Zn2InAl3 (Fmm2)

This crystal was modelled from Cu2InAl3 (Fmm2; itself made from Al2Cu by substitution) by replacing Cu by Zn.

Method
VASP relaxed the cell in PBEsol, with PBE PAW potentials (Al, Zn, In_d), a 500 eV cutoff, Gaussian smearing of 0.1 eV. A copy was also relaxed with the machine-learned potential MACE-MPA-0.

Computing times, on virtual CPUs of a shared server
Method | k-points | One run
PBEsol (VASP) | 10×10×10 | 3.6 min on 2 CPUs
MACE-MPA-0 | n/a | under 1 s on 1 CPU
One run is the wall time to compute the 6-atom cell from scratch, at fixed geometry with those k-points, plus any analysis of its bands, orbitals and charges, which differs between methods.

The density of states is a broadened average over interpolated bands, and can be 20% or more from the value at the Fermi level itself.

Structure
data_Zn2InAl3
_symmetry_space_group_name_H-M 'Fmm2'
_symmetry_Int_Tables_number 42
_cell_length_a 5.216
_cell_length_b 9.108
_cell_length_c 8.822
_cell_angle_alpha 90
_cell_angle_beta 90
_cell_angle_gamma 90
loop_
_atom_site_label
_atom_site_fract_x
_atom_site_fract_y
_atom_site_fract_z
Al1 0 0.3483 0.4943
Al2 0 0 0.6732
Zn1 0.25 0.25 0.2397
In1 0 0 0.3588

Stability
At 0 K, MACE-MPA-0 finds no imaginary vibration in a supercell of 48 atoms. In PBEsol it is unstable against its elements.

Properties
Property | PBEsol | MACE-MPA-0
Formation energy (eV/atom) | 0.097 | 0.108
Volume per atom (Å³) | 17.46 | 18.03
Bulk modulus (GPa) | n/a | 58
Density of states at E_F (states/eV per atom) | 0.38 | n/a

It has no band gap in PBEsol.